Relaxed structures: Ca2FeN2

Films of Ca2FeN2 with (001) faces were cut to different thicknesses. Each has the bulk's composition, and bare surfaces. The in-plane lattice was held at the bulk's, and all atoms relaxed.

The (001) surface of Ca2FeN2 (C2/m), 5.6 Å film, spin-polarized, not the ground state, relaxed in PBEsol:
10
Lattice="5.8771 0 0 -2.0496 4.4599 0 0 0 17.423" pbc="T T F"
Ca 0.155 2.772 6.411
N 1.45 0.666 6.612
Ca 3.487 4.303 7.719
Fe 2.592 1.191 7.82
N 4.272 1.963 7.77
Fe 4.033 1.854 9.603
N 2.354 1.082 9.653
Ca 1.089 3.201 9.704
N -0.702 2.378 10.811
Ca 0.593 0.273 11.012

The (001) surface of Ca2FeN2 (C2/m), 5.6 Å film, spin-polarized, not the ground state, relaxed in r2SCAN (doubtful):
10
Lattice="5.9364 0.0108 0 -2.0621 4.4871 0 0 0 17.423" pbc="T T F"
Ca 0.044 2.737 6.161
N 1.524 0.7 6.454
Fe 2.797 1.285 7.598
Ca 0.011 0.005 8.004
N 4.564 2.098 8.027
N 2.134 0.981 9.397
Ca 0.751 3.062 9.419
Fe 3.901 1.793 9.825
N -0.763 2.367 10.969
Ca 0.718 0.33 11.262

The (001) surface of Ca2FeN2 (C2/m), 11.2 Å film, spin-polarized, not the ground state, relaxed in PBEsol:
20
Lattice="5.8771 0 0 -2.0496 4.4599 0 0 0 23.0472" pbc="T T F"
Ca 0.22 2.802 6.546
N 1.472 0.676 6.665
N 4.243 1.95 7.562
Ca 3.455 4.289 7.606
Fe 2.609 1.199 7.868
Fe 4.226 1.942 9.425
N 2.582 1.187 9.712
Ca 1.213 3.258 9.945
N -0.707 2.376 10.895
Ca 0.339 0.156 11.013
Ca 3.207 1.474 12.035
N 2.203 3.713 12.152
Ca 0.283 2.831 13.102
N 0.964 0.443 13.335
Fe 3.148 4.147 13.623
Fe 0.937 0.431 15.179
Ca 3.918 1.801 15.441
N 3.131 4.14 15.485
N 2.074 0.953 16.382
Ca 1.277 3.288 16.502

The (001) surface of Ca2FeN2 (C2/m), 11.2 Å film, spin-polarized, not the ground state, relaxed in r2SCAN:
20
Lattice="5.9364 0.0108 0 -2.0621 4.4871 0 0 0 23.0472" pbc="T T F"
Ca 0.235 2.826 6.496
N 1.503 0.691 6.629
N 4.302 1.977 7.5
Ca 3.504 4.328 7.529
Fe 2.657 1.221 7.818
Fe 4.292 1.972 9.383
N 2.613 1.201 9.665
Ca 1.222 3.279 9.933
N -0.701 2.395 10.894
Ca 0.335 0.154 11.049
Ca 3.25 1.494 11.998
N 2.224 3.74 12.154
Ca 0.301 2.856 13.114
N 0.972 0.447 13.382
Fe 3.168 4.173 13.665
Fe 0.928 0.427 15.229
Ca 3.955 1.818 15.519
N 3.157 4.168 15.547
N 2.082 0.957 16.418
Ca 1.287 3.309 16.551

The (001) surface of Ca2FeN2 (C2/m), 16.9 Å film, spin-polarized, not the ground state, relaxed in PBEsol:
30
Lattice="5.8771 0 0 -2.0496 4.4599 0 0 0 28.6713" pbc="T T F"
Ca 0.202 2.794 6.571
N 1.451 0.667 6.678
N 4.218 1.939 7.562
Ca 3.421 4.273 7.578
Fe 2.588 1.19 7.883
Fe 4.218 1.938 9.424
N 2.581 1.186 9.733
Ca 1.234 3.268 9.958
N -0.695 2.382 10.872
Ca 0.368 0.169 10.954
Ca 3.228 1.483 12.08
N 2.247 3.734 12.178
Ca 0.304 2.84 13.08
N 1.035 0.476 13.229
Fe 3.23 4.185 13.605
Fe 1.064 0.489 15.066
N 3.259 4.199 15.442
Ca 3.991 1.834 15.592
N 2.047 0.941 16.493
Ca 1.066 3.191 16.591
Ca 0.099 0.045 17.717
N -0.888 2.293 17.799
Ca 3.06 1.406 18.713
N 1.713 3.488 18.938
Fe 0.076 2.736 19.247
Fe 1.706 3.485 20.788
Ca 0.873 0.401 21.093
N 0.076 2.736 21.109
N 2.844 4.008 21.993
Ca 4.092 1.881 22.101

The (001) surface of Ca2FeN2 (C2/m), 16.9 Å film, spin-polarized, not the ground state, relaxed in r2SCAN:
30
Lattice="5.9364 0.0108 0 -2.0621 4.4871 0 0 0 28.6713" pbc="T T F"
Ca 0.211 2.814 6.498
N 1.473 0.677 6.617
Ca 3.452 4.304 7.448
N 4.264 1.96 7.465
Fe 2.626 1.207 7.808
Fe 4.28 1.967 9.347
N 2.611 1.2 9.665
Ca 1.249 3.291 9.906
N -0.683 2.403 10.83
Ca 0.376 0.173 10.932
Ca 3.282 1.508 12.016
N 2.287 3.768 12.157
Ca 0.328 2.868 13.047
N 1.058 0.486 13.224
Fe 3.28 4.225 13.601
Fe 1.066 0.49 15.07
N 3.289 4.229 15.447
Ca 4.018 1.847 15.624
N 2.06 0.947 16.514
Ca 1.065 3.207 16.655
Ca 0.096 0.044 17.739
N -0.907 2.301 17.841
Ca 3.098 1.424 18.765
N 1.735 3.515 19.006
Fe 0.066 2.748 19.324
Fe 1.72 3.508 20.864
Ca 0.895 0.411 21.223
N 0.082 2.755 21.206
N 2.874 4.038 22.054
Ca 4.135 1.901 22.173

The (001) surface of Ca2FeN2 (C2/m), 22.5 Å film, spin-polarized, not the ground state, relaxed in PBEsol:
40
Lattice="5.8771 0 0 -2.0496 4.4599 0 0 0 34.2954" pbc="T T F"
Ca 0.216 2.8 6.563
N 1.463 0.673 6.673
N 4.231 1.944 7.561
Ca 3.435 4.28 7.577
Fe 2.6 1.195 7.879
Fe 4.227 1.943 9.422
N 2.59 1.19 9.729
Ca 1.24 3.271 9.952
N -0.688 2.385 10.872
Ca 0.371 0.171 10.955
Ca 3.232 1.485 12.078
N 2.253 3.736 12.178
Ca 0.307 2.842 13.07
N 1.039 0.478 13.229
Fe 3.234 4.187 13.607
Fe 1.072 0.493 15.064
N 3.272 4.204 15.448
Ca 4.014 1.845 15.596
N 2.066 0.949 16.474
Ca 1.095 3.204 16.549
Ca 0.12 0.055 17.746
N -0.85 2.31 17.821
Ca 3.078 1.415 18.7
N 1.771 3.515 18.847
Fe 0.143 2.767 19.232
Fe 1.808 3.532 20.688
N 0.176 2.782 21.067
Ca 0.908 0.418 21.225
N 2.79 3.983 22.118
Ca 3.86 1.774 22.217
Ca 0.844 3.089 23.341
N 1.903 0.874 23.423
Ca 3.803 4.449 24.344
N 4.503 2.069 24.567
Fe 2.865 1.317 24.873
Fe 4.492 2.064 26.417
N 2.862 1.315 26.735
Ca 1.608 3.44 26.718
N -0.248 2.587 27.622
Ca 1 0.459 27.732
